Relaxed structures: RuSi

One point defect at a time was put into RuSi: Si-on-Ru antisite; H interstitial. The perfect cell has 32 atoms. Its lattice was held, and the atoms relaxed.

A neutral Si-on-Ru antisite in RuSi (Pm-3m), 32-atom cell, relaxed in PBE (VASP):
{"group": "Fm-3m", "cell": {"a": 11.746}, "sites": [["Ru", "4b", 0, 0, 0.5], ["Ru", "8c", 0.25, 0.25, 0.25], ["Ru", "24d", 0, 0.25, 0.25], ["Ru", "24e", 0, 0, 0.2485], ["Si", "4a", 0, 0, 0], ["Si", "32f", 0.1247, 0.1247, 0.3753], ["Si", "32f", 0.1272, 0.1272, 0.1272]]}

A neutral H interstitial in RuSi (Pm-3m), 32-atom cell, relaxed in PBE (VASP):
{"group": "Fmm2", "cell": {"a": 11.746, "b": 11.746, "c": 11.746}, "sites": [["H", "4a", 0, 0, 0.1836], ["Ru", "8d", 0.124, 0, 0.6241], ["Ru", "8d", 0.1249, 0, 0.8742], ["Ru", "8d", 0.1253, 0, 0.3733], ["Ru", "8d", 0.1299, 0, 0.1223], ["Ru", "16e", 0.125, 0.2494, 0.1255], ["Ru", "16e", 0.1258, 0.2491, 0.8763], ["Si", "8c", 0, 0.1235, 0.7494], ["Si", "8c", 0, 0.1245, 0.5005], ["Si", "8c", 0, 0.1262, 0.9981], ["Si", "8c", 0, 0.1369, 0.2571], ["Si", "16e", 0.2487, 0.1247, 0.4998], ["Si", "16e", 0.2493, 0.1252, 0.75]]}
